Relaxed structures: CdInAlO4

Hydrostatic pressure was applied to CdInAlO4. The atoms and the lattice relaxed at each pressure.

CdInAlO4 (R3m), at 1.5 GPa, relaxed in PBE (VASP):
{"group": "R3m", "cell": {"a": 3.348, "c": 27.215}, "sites": [["Al", "3a", 0, 0, 0.2159], ["Cd", "3a", 0, 0, 0.778], ["In", "3a", 0, 0, 0.9903], ["O", "3a", 0, 0, 0.1479], ["O", "3a", 0, 0, 0.2856], ["O", "3a", 0, 0, 0.6979], ["O", "3a", 0, 0, 0.8844]]}

CdInAlO4 (R3m), at 3 GPa, relaxed in PBE (VASP):
{"group": "R3m", "cell": {"a": 3.335, "c": 27.163}, "sites": [["Al", "3a", 0, 0, 0.7841], ["Cd", "3a", 0, 0, 0.2221], ["In", "3a", 0, 0, 0.0097], ["O", "3a", 0, 0, 0.1156], ["O", "3a", 0, 0, 0.302], ["O", "3a", 0, 0, 0.7144], ["O", "3a", 0, 0, 0.8521]]}

CdInAlO4 (R3m), at 4.5 GPa, relaxed in PBE (VASP):
{"group": "R3m", "cell": {"a": 3.323, "c": 27.114}, "sites": [["Al", "3a", 0, 0, 0.2159], ["Cd", "3a", 0, 0, 0.7777], ["In", "3a", 0, 0, 0.9904], ["O", "3a", 0, 0, 0.1479], ["O", "3a", 0, 0, 0.2856], ["O", "3a", 0, 0, 0.698], ["O", "3a", 0, 0, 0.8845]]}

CdInAlO4 (R3m), at 6 GPa, relaxed in PBE (VASP):
{"group": "R3m", "cell": {"a": 3.311, "c": 27.063}, "sites": [["Al", "3a", 0, 0, 0.2159], ["Cd", "3a", 0, 0, 0.7776], ["In", "3a", 0, 0, 0.9904], ["O", "3a", 0, 0, 0.1479], ["O", "3a", 0, 0, 0.2856], ["O", "3a", 0, 0, 0.6981], ["O", "3a", 0, 0, 0.8845]]}
